Relaxed structures: Sr5Si3

One point defect at a time was put into Sr5Si3: Si vacancy (8-fold site); Sr vacancy (4-fold site). The perfect cell has 32 atoms. Its lattice was held, and the atoms relaxed.

Sr5Si3 (Fmmm), relaxed in PBE (VASP):
{"group": "Fmmm", "cell": {"a": 11.412, "b": 11.412, "c": 15.886}, "sites": [["Si", "8f", 0.25, 0.25, 0.25], ["Si", "8g", 0.1075, 0, 0], ["Si", "8h", 0, 0.1076, 0.5], ["Sr", "8e", 0.25, 0.25, 0], ["Sr", "16m", 0, 0.1798, 0.1415], ["Sr", "16n", 0.1798, 0, 0.3585]]}

A neutral Si vacancy (8-fold site) in Sr5Si3 (Fmmm), 32-atom cell, relaxed in PBE (VASP):
{"group": "C222", "cell": {"a": 11.412, "b": 15.886, "c": 11.412}, "sites": [["Si", "2b", 0, 0.5, 0], ["Si", "2c", 0, 0.5, 0.5], ["Si", "2d", 0, 0, 0.5], ["Si", "4k", 0.25, 0.25, 0.6408], ["Si", "4k", 0.25, 0.25, 0.858], ["Si", "8l", 0.1415, 0.2494, 0.2489], ["Sr", "4g", 0, 0.2556, 0], ["Sr", "4h", 0, 0.2598, 0.5], ["Sr", "8l", 0.0714, 0.1118, 0.7391], ["Sr", "8l", 0.0751, 0.3942, 0.7496], ["Sr", "8l", 0.2436, 0.39, 0.0732], ["Sr", "8l", 0.2472, 0.1076, 0.4265]]}

A neutral Sr vacancy (4-fold site) in Sr5Si3 (Fmmm), 32-atom cell, relaxed in PBE (VASP):
{"group": "C2/m", "cell": {"a": 11.412, "b": 15.886, "c": 11.412, "beta": 90.0}, "sites": [["Si", "4g", 0, 0.2393, 0], ["Si", "4h", 0, 0.2524, 0.5], ["Si", "4i", 0.1428, 0, 0.2505], ["Si", "4i", 0.1471, 0.5, 0.7399], ["Si", "4i", 0.2383, 0, 0.8518], ["Si", "4i", 0.2499, 0.5, 0.3581], ["Sr", "2a", 0, 0, 0], ["Sr", "2c", 0, 0, 0.5], ["Sr", "2d", 0, 0.5, 0.5], ["Sr", "8j", 0.0661, 0.3673, 0.2331], ["Sr", "8j", 0.0661, 0.1439, 0.7502], ["Sr", "8j", 0.2357, 0.3661, 0.9353], ["Sr", "8j", 0.2494, 0.3568, 0.5686]]}
